Tetragonal LaY2In3 from first principles

The starting structure is a calculated one from the Alexandria database (agm005709711).

r2SCAN: meta-GGA DFT (VASP), gave the structure
PBEsol: plane-wave DFT (GPAW), relaxed for itself
OFR2: meta-GGA DFT (VASP), at the r2SCAN geometry

Computing times, on virtual CPUs of a shared Intel Xeon server
Method | k-points | One run
r2SCAN (VASP) | 11×11×4 | not given
r2SCAN (GPAW) | 11×11×4 | 2.9 min on 8 CPUs
PBEsol (GPAW) | 11×11×4 | 3.9 min on 2 CPUs
OFR2 (VASP) | 11×11×4 | not given
One run is the wall time to compute the 6-atom cell from scratch, at fixed geometry with those k-points, plus any analysis of its bands, orbitals and charges, which differs between methods.

OFR2 is an orbital-free form of r2SCAN, made for metals, which takes the density's Laplacian in place of the kinetic energy density. The density of states is a broadened average over interpolated bands, and can be 20% or more from the value at the Fermi level itself.

The crystal is tetragonal, P4/mmm (No. 123), with a = 3.807 Å, c = 11.556 Å. Its sites are Y 2g (0, 0, 0.3410); In 1d (1/2, 1/2, 1/2), 2h (1/2, 1/2, 0.1842); La 1a (0, 0, 0).

At 0 K, PBEsol finds no imaginary vibration at the zone centre.

Property | Method and value
Formation energy (eV/atom) | r2SCAN gives −0.641, PBEsol gives −0.567
Volume per atom (Å³) | r2SCAN gives 27.92, PBEsol gives 26.63
Bulk modulus (GPa) | PBEsol gives 61
Density of states at E_F (states/eV per atom) | r2SCAN gives 0.48, PBEsol gives 0.52, OFR2 gives 0.54
Shear modulus (GPa) | PBEsol gives 26
Highest phonon at Γ (cm⁻¹) | PBEsol gives 150

It has no band gap in r2SCAN. r2SCAN-L in the program VASP has no result, as it failed a test of convergence. The machine-learned potential PET-MAD-S 1.6 has no result, as it relaxes the parent to another structure.